Relaxed structures: NiPS3

Biaxial strain was applied to NiPS3 in the (001) plane. Positive strain is tensile. Indices refer to the conventional cell of the ordered crystal (C2/m). The atoms and the rest of the lattice relaxed, so that the only stress is the imposed one.

NiPS3 (C2/m), -1% biaxial strain in the (001) plane, spin-polarized, relaxed in r2SCAN+rVV10 (VASP):
{"group": "C2/m", "cell": {"a": 5.741, "b": 9.946, "c": 6.639, "beta": 106.76}, "sites": [["Ni", "4g", 0, 0.333, 0], ["P", "4i", 0.0576, 0, 0.1702], ["S", "4i", 0.2374, 0.5, 0.2415], ["S", "8j", 0.2473, 0.3282, 0.7584]]}

NiPS3 (C2/m), -1% biaxial strain in the (001) plane, spin-polarized, relaxed in rev-vdW-DF2 (VASP):
{"group": "C2/m", "cell": {"a": 5.726, "b": 9.922, "c": 6.551, "beta": 106.73}, "sites": [["Ni", "4g", 0, 0.3331, 0], ["P", "4i", 0.0583, 0, 0.1745], ["S", "4i", 0.231, 0.5, 0.2421], ["S", "8j", 0.2452, 0.3255, 0.7578]]}

NiPS3 (C2/m), -0.5% biaxial strain in the (001) plane, spin-polarized, relaxed in r2SCAN+rVV10 (VASP):
{"group": "C2/m", "cell": {"a": 5.77, "b": 9.996, "c": 6.63, "beta": 106.87}, "sites": [["Ni", "4g", 0, 0.333, 0], ["P", "4i", 0.0577, 0, 0.1704], ["S", "4i", 0.2384, 0.5, 0.2412], ["S", "8j", 0.2479, 0.3288, 0.7587]]}

NiPS3 (C2/m), -0.5% biaxial strain in the (001) plane, spin-polarized, relaxed in rev-vdW-DF2 (VASP):
{"group": "C2/m", "cell": {"a": 5.755, "b": 9.972, "c": 6.54, "beta": 106.86}, "sites": [["Ni", "4g", 0, 0.333, 0], ["P", "4i", 0.0585, 0, 0.1748], ["S", "4i", 0.2319, 0.5, 0.2417], ["S", "8j", 0.2457, 0.3259, 0.7581]]}

NiPS3 (C2/m), +0.5% biaxial strain in the (001) plane, spin-polarized, relaxed in r2SCAN+rVV10 (VASP):
{"group": "C2/m", "cell": {"a": 5.828, "b": 10.097, "c": 6.613, "beta": 107.06}, "sites": [["Ni", "4g", 0, 0.333, 0], ["P", "4i", 0.0577, 0, 0.1708], ["S", "4i", 0.2401, 0.5, 0.2406], ["S", "8j", 0.2492, 0.3298, 0.7592]]}

NiPS3 (C2/m), +0.5% biaxial strain in the (001) plane, spin-polarized, relaxed in rev-vdW-DF2 (VASP):
{"group": "C2/m", "cell": {"a": 5.813, "b": 10.073, "c": 6.518, "beta": 107.13}, "sites": [["Ni", "4g", 0, 0.333, 0], ["P", "4i", 0.0589, 0, 0.1754], ["S", "4i", 0.2336, 0.5, 0.2409], ["S", "8j", 0.2467, 0.3269, 0.7587]]}

NiPS3 (C2/m), +1% biaxial strain in the (001) plane, spin-polarized, relaxed in r2SCAN+rVV10 (VASP):
{"group": "C2/m", "cell": {"a": 5.857, "b": 10.147, "c": 6.604, "beta": 107.17}, "sites": [["Ni", "4g", 0, 0.333, 0], ["P", "4i", 0.0578, 0, 0.171], ["S", "4i", 0.241, 0.5, 0.2403], ["S", "8j", 0.2498, 0.3303, 0.7594]]}

NiPS3 (C2/m), +1% biaxial strain in the (001) plane, spin-polarized, relaxed in rev-vdW-DF2 (VASP):
{"group": "C2/m", "cell": {"a": 5.842, "b": 10.123, "c": 6.508, "beta": 107.24}, "sites": [["Ni", "4g", 0, 0.333, 0], ["P", "4i", 0.0589, 0, 0.1757], ["S", "4i", 0.2344, 0.5, 0.2406], ["S", "8j", 0.2473, 0.3273, 0.759]]}

NiPS3 (C2/m), +1% biaxial strain in the (001) plane, other dimensions held, spin-polarized, relaxed in r2SCAN+rVV10 (VASP):
{"group": "C2/m", "cell": {"a": 5.857, "b": 10.147, "c": 6.628, "beta": 107.13}, "sites": [["Ni", "4g", 0, 0.333, 0], ["P", "4i", 0.0577, 0, 0.1704], ["S", "4i", 0.2409, 0.5, 0.2397], ["S", "8j", 0.2499, 0.3303, 0.7601]]}

NiPS3 (C2/m), +1% biaxial strain in the (001) plane, other dimensions held, spin-polarized, relaxed in rev-vdW-DF2 (VASP):
{"group": "C2/m", "cell": {"a": 5.842, "b": 10.123, "c": 6.533, "beta": 107.16}, "sites": [["Ni", "4g", 0, 0.333, 0], ["P", "4i", 0.0586, 0, 0.175], ["S", "4i", 0.2341, 0.5, 0.2398], ["S", "8j", 0.2476, 0.3273, 0.7598]]}
